Relaxed structures: Ga3NAs2

Biaxial strain was applied to Ga3NAs2 in the (001) plane. Positive strain is tensile. Indices refer to the conventional cell of the ordered crystal (I-4m2). The atoms and the rest of the lattice relaxed, so that the only stress is the imposed one.

Ga3NAs2 (I-4m2), relaxed in MS-PBEl (VASP) (doubtful: the result may have an error that comes from the set-up or the analysis):
{"group": "I-4m2", "cell": {"a": 3.775, "c": 15.807}, "sites": [["As", "4f", 0, 0.5, 0.594], ["Ga", "2b", 0, 0, 0.5], ["Ga", "4e", 0, 0, 0.1887], ["N", "2c", 0, 0.5, 0.25]]}

Ga3NAs2 (I-4m2), +0.5% biaxial strain in the (001) plane, relaxed in r2SCAN (VASP) (doubtful: the result may have an error that comes from the set-up or the analysis):
{"group": "I-4m2", "cell": {"a": 3.773, "c": 15.602}, "sites": [["As", "4f", 0, 0.5, 0.5944], ["Ga", "2b", 0, 0, 0.5], ["Ga", "4e", 0, 0, 0.1893], ["N", "2c", 0, 0.5, 0.25]]}

Ga3NAs2 (I-4m2), +0.5% biaxial strain in the (001) plane, relaxed in PBEsol (VASP) (doubtful: the result may have an error that comes from the set-up or the analysis):
{"group": "I-4m2", "cell": {"a": 3.768, "c": 15.573}, "sites": [["As", "4f", 0, 0.5, 0.5946], ["Ga", "2b", 0, 0, 0.5], ["Ga", "4e", 0, 0, 0.1899], ["N", "2c", 0, 0.5, 0.25]]}

Ga3NAs2 (I-4m2), +0.5% biaxial strain in the (001) plane, relaxed in MS-PBEl (VASP) (doubtful: the result may have an error that comes from the set-up or the analysis):
{"group": "I-4m2", "cell": {"a": 3.794, "c": 15.743}, "sites": [["As", "4f", 0, 0.5, 0.5941], ["Ga", "2b", 0, 0, 0.5], ["Ga", "4e", 0, 0, 0.1888], ["N", "2c", 0, 0.5, 0.25]]}

Ga3NAs2 (I-4m2), +1% biaxial strain in the (001) plane, relaxed in r2SCAN (VASP) (doubtful: the result may have an error that comes from the set-up or the analysis):
{"group": "I-4m2", "cell": {"a": 3.792, "c": 15.528}, "sites": [["As", "4f", 0, 0.5, 0.5945], ["Ga", "2b", 0, 0, 0.5], ["Ga", "4e", 0, 0, 0.1894], ["N", "2c", 0, 0.5, 0.25]]}

Ga3NAs2 (I-4m2), +1% biaxial strain in the (001) plane, relaxed in PBEsol (VASP) (doubtful: the result may have an error that comes from the set-up or the analysis):
{"group": "I-4m2", "cell": {"a": 3.787, "c": 15.493}, "sites": [["As", "4f", 0, 0.5, 0.5947], ["Ga", "2b", 0, 0, 0.5], ["Ga", "4e", 0, 0, 0.1901], ["N", "2c", 0, 0.5, 0.25]]}

Ga3NAs2 (I-4m2), +1% biaxial strain in the (001) plane, relaxed in MS-PBEl (VASP) (doubtful: the result may have an error that comes from the set-up or the analysis):
{"group": "I-4m2", "cell": {"a": 3.813, "c": 15.672}, "sites": [["As", "4f", 0, 0.5, 0.5942], ["Ga", "2b", 0, 0, 0.5], ["Ga", "4e", 0, 0, 0.189], ["N", "2c", 0, 0.5, 0.25]]}

Ga3NAs2 (I-4m2), +1.5% biaxial strain in the (001) plane, relaxed in r2SCAN (VASP) (doubtful: the result may have an error that comes from the set-up or the analysis):
{"group": "I-4m2", "cell": {"a": 3.81, "c": 15.453}, "sites": [["As", "4f", 0, 0.5, 0.5946], ["Ga", "2b", 0, 0, 0.5], ["Ga", "4e", 0, 0, 0.1896], ["N", "2c", 0, 0.5, 0.25]]}

Ga3NAs2 (I-4m2), +1.5% biaxial strain in the (001) plane, relaxed in PBEsol (VASP) (doubtful: the result may have an error that comes from the set-up or the analysis):
{"group": "I-4m2", "cell": {"a": 3.805, "c": 15.413}, "sites": [["As", "4f", 0, 0.5, 0.5948], ["Ga", "2b", 0, 0, 0.5], ["Ga", "4e", 0, 0, 0.1903], ["N", "2c", 0, 0.5, 0.25]]}

Ga3NAs2 (I-4m2), +1.5% biaxial strain in the (001) plane, relaxed in LDA (GPAW) (doubtful: the result may have an error that comes from the set-up or the analysis):
{"group": "I-4m2", "cell": {"a": 3.789, "c": 15.333}, "sites": [["As", "4f", 0, 0.5, 0.5949], ["Ga", "2b", 0, 0, 0.5], ["Ga", "4e", 0, 0, 0.1903], ["N", "2c", 0, 0.5, 0.25]]}

Ga3NAs2 (I-4m2), +1.5% biaxial strain in the (001) plane, relaxed in MS-PBEl (VASP) (doubtful: the result may have an error that comes from the set-up or the analysis):
{"group": "I-4m2", "cell": {"a": 3.831, "c": 15.599}, "sites": [["As", "4f", 0, 0.5, 0.5943], ["Ga", "2b", 0, 0, 0.5], ["Ga", "4e", 0, 0, 0.1891], ["N", "2c", 0, 0.5, 0.25]]}

Ga3NAs2 (I-4m2), +1.5% biaxial strain in the (001) plane, other dimensions held, relaxed in r2SCAN (VASP) (doubtful: the result may have an error that comes from the set-up or the analysis):
{"group": "I-4m2", "cell": {"a": 3.81, "c": 15.678}, "sites": [["As", "4f", 0, 0.5, 0.5944], ["Ga", "2b", 0, 0, 0.5], ["Ga", "4e", 0, 0, 0.1891], ["N", "2c", 0, 0.5, 0.25]]}

Ga3NAs2 (I-4m2), +1.5% biaxial strain in the (001) plane, other dimensions held, relaxed in PBEsol (VASP) (doubtful: the result may have an error that comes from the set-up or the analysis):
{"group": "I-4m2", "cell": {"a": 3.805, "c": 15.652}, "sites": [["As", "4f", 0, 0.5, 0.5946], ["Ga", "2b", 0, 0, 0.5], ["Ga", "4e", 0, 0, 0.1897], ["N", "2c", 0, 0.5, 0.25]]}

Ga3NAs2 (I-4m2), +1.5% biaxial strain in the (001) plane, other dimensions held, relaxed in MS-PBEl (VASP) (doubtful: the result may have an error that comes from the set-up or the analysis):
{"group": "I-4m2", "cell": {"a": 3.831, "c": 15.807}, "sites": [["As", "4f", 0, 0.5, 0.5941], ["Ga", "2b", 0, 0, 0.5], ["Ga", "4e", 0, 0, 0.1887], ["N", "2c", 0, 0.5, 0.25]]}
